Cubic BaCoP from first principles

The starting structure is that of BaPtP (P213), with Pt replaced by Co.

Method
VASP relaxed the atoms and the lattice in PBE, with PBE PAW potentials (P, Co, Ba_sv_GW), a 520 eV cutoff, Gaussian smearing of 0.1 eV and 4×4×4 k-points along the computed cell's own vectors. The spins are collinear and spin–orbit coupling is left out, so no moment has an orbital part. An atom's moment is the part within a sphere round it, so the atoms' moments needn't add up to the cell's.

Computing times, on virtual CPUs of a shared Intel Xeon server
Method | k-points | Work | Runs | Total CPU time
PBE (VASP) | 4×4×4 | 1 cell of 12 atoms, relaxed | 6 | 4.8 h
A total includes any relaxation, mostly from another method's geometry, and further runs for band edges, spin states, other properties or references, whose cells and meshes can differ.

The PBE formation energy is against the pure elements, each relaxed by the same method, and has no fitted corrections. In a test on known compounds, such values lay typically 0.05 eV per atom from measured enthalpies, and over 0.18 in one case of ten. It doesn't show whether the crystal is stable against other compounds.

Structure
The crystal is cubic (P213). Its 12-atom cell in extended XYZ format, in Å:
12
Lattice="6.3088 0 0 0 6.3088 0 0 0 6.3088" pbc="T T T"
P 3.784 5.679 0.629
P 0.629 3.784 5.679
P 5.679 0.629 3.784
P 2.525 2.525 2.525
Co 0.942 2.212 4.097
Co 4.097 0.942 2.212
Co 5.367 5.367 5.367
Co 2.212 4.097 0.942
Ba 3.862 2.447 5.602
Ba 2.447 5.602 3.862
Ba 0.707 0.707 0.707
Ba 5.602 3.862 2.447

Spin moments in μB, in the same order of atoms:
PBE: 0.00 0.00 0.00 0.00 0.00 0.00 0.00 0.00 0.00 0.00 0.00 0.00

Results
Property | Method and value
Net spin moment of the 12-atom cell | PBE gives 0.00 μB
Formation energy | PBE gives −0.700 eV/atom
Volume | PBE gives 20.92 Å³ per atom

In PBE the state given has no atom with a moment of 0.1 μB or more, and no gap or one of under 0.1 eV. Its spins started with sizes of 2.5 μB on Co. The crystal was first relaxed from a start with parallel spins, and two other patterns of signs were then tried at that geometry. Both ended with much the same moments as the first. An order that wasn't tried may lie lower. The relaxation kept the symmetry of the atoms and their starting spins. Any distortions of under 0.02 Å were then averaged out.